Relaxed structures: Al3B2As5

In Al3B2As5, one B atom in 10 was replaced by Ga or Ge. All runs used one cell of 50 atoms, in which the atoms and the lattice relaxed.

Ga substituting for B in Al3B2As5 (I-4m2), 1 in 10, relaxed in r2SCAN:
50
Lattice="-3.7575 7.5153 0 7.5142 3.7573 0 5.6358 -1.879 -13.6896" pbc="T T T"
Al 7.505 -0.023 -13.668
Al 3.766 3.723 -13.684
Al 7.524 3.78 -13.668
Al 7.505 7.549 -13.684
As 5.625 -0.009 -12.181
As 5.636 3.758 -12.176
As 9.404 3.766 -12.181
As 5.635 7.514 -12.176
As 9.393 7.515 -12.183
Al 5.622 1.879 -10.69
Al 9.406 1.878 -10.69
Al 1.906 5.637 -10.676
Al 5.636 5.636 -10.673
Al 9.365 5.636 -10.676
As 3.735 1.862 -9.168
As 7.514 1.879 -9.19
As 7.536 9.411 -9.168
As 3.775 5.631 -9.129
As 7.496 5.641 -9.129
B 3.757 0 -8.008
B 3.75 3.716 -8.016
B 7.52 3.727 -8.022
B 3.751 7.545 -8.022
B 7.521 7.556 -8.016
As 5.64 3.576 -6.919
As 1.878 3.758 -6.852
As 9.398 3.787 -6.859
As 1.873 7.485 -6.859
As 5.631 7.696 -6.919
B 5.655 1.803 -5.727
B 1.964 1.889 -5.708
B 1.793 5.626 -5.708
B 5.616 9.469 -5.727
Ga 5.636 5.636 -5.604
As 3.815 1.876 -4.576
As -0.058 5.639 -4.576
As 3.757 9.394 -4.581
As 3.479 5.634 -4.412
As 7.792 5.638 -4.412
Al 3.71 3.72 -2.984
Al 7.565 3.719 -2.989
Al 0.047 3.795 -2.984
Al 0 7.515 -3.028
Al 3.706 7.554 -2.989
As 5.64 3.771 -1.54
As -1.849 7.483 -1.477
As 1.849 7.547 -1.477
As 5.631 7.501 -1.54
As 1.878 3.758 -1.435
Al 5.636 5.636 -0.013

Ga substituting for B in Al3B2As5 (I-4m2), 1 in 10, relaxed in PBEsol:
50
Lattice="-3.7427 7.4852 0 7.4842 3.742 0 5.6134 -1.8716 -13.6901" pbc="T T T"
Al 7.471 -0.029 -13.665
Al 3.754 3.698 -13.685
Al 7.498 3.771 -13.665
Al 7.472 7.529 -13.685
As 5.599 -0.011 -12.171
As 5.615 3.742 -12.169
As 9.37 3.752 -12.171
As 5.611 7.484 -12.169
As 9.355 7.484 -12.18
Al 5.6 1.872 -10.675
Al 9.369 1.869 -10.675
Al 1.901 5.611 -10.66
Al 5.613 5.613 -10.66
Al 9.325 5.616 -10.66
As 7.484 1.871 -9.164
As 3.719 1.856 -9.144
As 3.762 5.608 -9.102
As 7.463 5.619 -9.102
As 7.507 9.371 -9.144
B 3.742 0 -8.001
B 3.735 3.704 -8.006
B 7.491 3.716 -8.012
B 3.735 7.511 -8.012
B 7.491 7.523 -8.006
As 5.618 3.558 -6.921
As 1.871 3.742 -6.855
As 9.361 3.775 -6.864
As 1.864 7.452 -6.864
As 5.608 7.669 -6.921
B 5.636 1.79 -5.74
B 1.965 1.882 -5.726
B 1.777 5.603 -5.726
B 5.59 9.436 -5.74
Ga 5.613 5.613 -5.595
As 3.806 1.868 -4.607
As -0.064 5.616 -4.607
As 3.742 9.356 -4.613
As 3.44 5.612 -4.425
As 7.786 5.615 -4.425
Al 3.687 3.697 -2.998
Al 7.541 3.696 -3.003
Al 0.055 3.788 -2.998
Al 0 7.485 -3.048
Al 3.685 7.531 -3.003
As 5.616 3.76 -1.556
As 5.61 7.467 -1.556
As -1.837 7.446 -1.482
As 1.836 7.524 -1.482
As 1.871 3.742 -1.43
Al 5.613 5.613 -0.016

Ge substituting for B in Al3B2As5 (I-4m2), 1 in 10, relaxed in r2SCAN:
50
Lattice="-3.7875 7.519 0 7.5665 3.7553 0 5.677 -1.8819 -13.5975" pbc="T T T"
Al 7.556 -0.025 -13.57
Al 3.793 3.722 -13.593
Al 7.579 3.777 -13.57
Al 7.554 7.549 -13.593
As 5.665 -0.01 -12.09
As 5.675 3.754 -12.095
As 9.47 3.762 -12.09
As 5.672 7.517 -12.095
As 9.457 7.513 -12.108
Al 5.664 1.88 -10.598
Al 9.471 1.872 -10.598
Al 1.91 5.631 -10.592
Al 5.674 5.635 -10.595
Al 9.437 5.64 -10.592
As 3.765 1.869 -9.09
As 7.567 1.876 -9.102
As 3.798 5.632 -9.065
As 7.549 5.639 -9.065
As 7.582 9.402 -9.09
B 3.77 3.738 -7.952
B 7.587 3.745 -7.955
B 3.76 7.526 -7.955
B 7.577 7.533 -7.952
B 3.784 -0.002 -7.947
As 5.684 3.571 -6.898
As 5.663 7.7 -6.898
As 1.89 3.758 -6.812
As 9.475 3.786 -6.82
As 1.872 7.485 -6.82
B 5.703 1.802 -5.689
B 2.013 1.891 -5.687
B 1.767 5.625 -5.687
B 5.644 9.469 -5.689
Ge 5.674 5.635 -5.522
As 3.857 1.877 -4.562
As -0.076 5.639 -4.562
As 3.78 9.395 -4.569
As 3.439 5.633 -4.392
As 7.908 5.638 -4.392
Al 3.738 3.71 -2.97
Al 7.617 3.71 -2.976
Al 0.043 3.805 -2.97
Al -0.003 7.517 -3.019
Al 3.73 7.561 -2.976
As 5.679 3.776 -1.539
As -1.865 7.49 -1.478
As 1.858 7.545 -1.478
As 5.668 7.495 -1.539
As 1.89 3.758 -1.435
Al 5.674 5.635 -0.002

Ge substituting for B in Al3B2As5 (I-4m2), 1 in 10, relaxed in PBEsol:
50
Lattice="-3.7739 7.4922 0 7.5361 3.7402 0 5.655 -1.876 -13.5868" pbc="T T T"
Al 7.52 -0.032 -13.557
Al 3.78 3.701 -13.584
Al 7.554 3.768 -13.557
Al 7.52 7.527 -13.584
As 5.64 -0.012 -12.067
As 5.655 3.738 -12.079
As 9.435 3.748 -12.067
As 5.646 7.489 -12.079
As 9.418 7.484 -12.094
Al 5.641 1.874 -10.572
Al 9.433 1.862 -10.572
Al 1.904 5.606 -10.566
Al 5.65 5.614 -10.573
Al 9.396 5.622 -10.566
As 3.75 1.863 -9.055
As 7.537 1.868 -9.065
As 7.551 9.364 -9.055
As 3.785 5.61 -9.031
As 7.516 5.618 -9.031
B 3.769 -0.002 -7.933
B 3.756 3.726 -7.933
B 7.558 3.734 -7.937
B 3.743 7.494 -7.937
B 7.545 7.502 -7.933
As 5.662 3.55 -6.897
As 5.639 7.677 -6.897
As 1.882 3.744 -6.811
As 9.438 3.775 -6.821
As 1.863 7.452 -6.821
B 5.684 1.789 -5.702
B 2.012 1.885 -5.701
B 1.752 5.602 -5.701
B 5.616 9.439 -5.702
Ge 5.65 5.614 -5.512
As 3.848 1.869 -4.59
As -0.084 5.618 -4.59
As 3.763 9.36 -4.599
As 3.404 5.61 -4.399
As 7.897 5.617 -4.399
Al 3.717 3.687 -2.982
Al 7.588 3.687 -2.989
Al 0.047 3.801 -2.982
Al -0.005 7.49 -3.038
Al 3.713 7.541 -2.989
As 5.655 3.766 -1.55
As -1.855 7.458 -1.484
As 1.846 7.521 -1.484
As 5.645 7.462 -1.55
As 1.882 3.744 -1.432
Al 5.65 5.614 0
